Relaxed structures: MoSi2O6

One point defect at a time was put into MoSi2O6: Si-on-Mo antisite; Cu interstitial. The perfect cell has 36 atoms. Its lattice was held, and the atoms relaxed.

MoSi2O6 (C2/c), relaxed in PBEsol:
{"group": "C2/c", "cell": {"a": 9.832, "b": 8.534, "c": 5.132, "beta": 108.67}, "sites": [["Mo", "4e", 0, 0.0697, 0.75], ["O", "8f", 0.1237, 0.2286, 0.6768], ["O", "8f", 0.132, 0.0917, 0.1626], ["O", "8f", 0.1361, 0.4921, 0.9527], ["Si", "8f", 0.1889, 0.403, 0.7264]]}

A neutral Si-on-Mo antisite in MoSi2O6 (C2/c), 36-atom cell, relaxed in PBEsol:
{"group": "C2", "cell": {"a": 11.723, "b": 8.534, "c": 9.832, "beta": 123.95}, "sites": [["Mo", "2a", 0, 0.2022, 0], ["Mo", "4c", 0.2192, 0.043, 0.2279], ["O", "4c", 0.0199, 0.3541, 0.1706], ["O", "4c", 0.0214, 0.8523, 0.6406], ["O", "4c", 0.0312, 0.0296, 0.1716], ["O", "4c", 0.0565, 0.561, 0.662], ["O", "4c", 0.0988, 0.6261, 0.9538], ["O", "4c", 0.1024, 0.1393, 0.4558], ["O", "4c", 0.1471, 0.6184, 0.2987], ["O", "4c", 0.1553, 0.1171, 0.7822], ["O", "4c", 0.1893, 0.704, 0.5813], ["O", "4c", 0.2, 0.2148, 0.0698], ["O", "4c", 0.2223, 0.8921, 0.094], ["O", "4c", 0.2439, 0.3977, 0.5953], ["Si", "2b", 0, 0.7155, 0.5], ["Si", "4c", 0.002, 0.5301, 0.2155], ["Si", "4c", 0.0096, 0.0271, 0.6894], ["Si", "4c", 0.2439, 0.7124, 0.0516], ["Si", "4c", 0.2485, 0.722, 0.4578]]}

A neutral Si-on-Mo antisite in MoSi2O6 (C2/c), 36-atom cell, relaxed in r2SCAN:
{"group": "C2", "cell": {"a": 11.729, "b": 8.516, "c": 9.833, "beta": 123.93}, "sites": [["Mo", "2a", 0, 0.2022, 0], ["Mo", "4c", 0.2191, 0.0426, 0.2279], ["O", "4c", 0.0215, 0.3551, 0.1723], ["O", "4c", 0.0226, 0.8533, 0.6402], ["O", "4c", 0.0311, 0.0283, 0.1731], ["O", "4c", 0.0549, 0.5619, 0.6616], ["O", "4c", 0.0993, 0.6246, 0.9531], ["O", "4c", 0.103, 0.137, 0.4557], ["O", "4c", 0.1466, 0.621, 0.2986], ["O", "4c", 0.1549, 0.1183, 0.7829], ["O", "4c", 0.1895, 0.7041, 0.5803], ["O", "4c", 0.2005, 0.2152, 0.0687], ["O", "4c", 0.2215, 0.8913, 0.0937], ["O", "4c", 0.2419, 0.3968, 0.5935], ["Si", "2b", 0, 0.7158, 0.5], ["Si", "4c", 0.0032, 0.5308, 0.2163], ["Si", "4c", 0.0107, 0.0271, 0.6896], ["Si", "4c", 0.2429, 0.712, 0.0512], ["Si", "4c", 0.2495, 0.7216, 0.4583]]}

A neutral Cu interstitial in MoSi2O6 (C2/c), 36-atom cell, spin-polarized, relaxed in PBEsol:
37
Lattice="3.1532 -4.2671 4.9409 3.1532 4.2671 4.9409 -6.6758 -4.2671 4.6994" pbc="T T T"
O 0.041 -1.972 3.287
O 0.16 0.794 3.269
Mo -1.308 -0.602 3.671
Si 1.717 0.838 3.836
O -2.658 -1.972 4.055
O 2.254 2.314 4.145
O 2.056 -3.53 4.223
O -0.417 -4.128 4.764
O -3.115 -4.449 4.994
O 1.793 -0.165 5.099
O -0.695 -0.8 5.662
Si -0.333 -5.1 6.043
Si -4.079 -5.072 6.111
Mo 2.679 -3.711 6.239
Si 0.869 -0.833 6.241
O 1.231 -5.068 6.622
O 1.372 -2.319 6.566
O -1.257 -4.432 7.186
O 3.651 -0.183 7.291
O -4.014 -4.111 7.409
O 0.953 0.139 7.52
O -1.717 -1.953 8.139
O -1.52 0.737 8.061
Si -1.181 -3.429 8.448
Cu -3.07 -6.353 8.492
Mo -3.07 -0.597 8.492
Si 3.652 0.802 8.564
Si 0.037 0.803 8.661
O 0.377 -3.473 9.015
O -2.126 -4.11 9.575
O -2.626 -6.535 10.442
O -2.482 -0.776 10.504
O 2.317 -2.318 10.659
Si -2.061 -5.072 10.872
Mo 1.01 -3.711 10.986
O -0.504 -5.043 11.421
O -0.36 -2.268 11.482
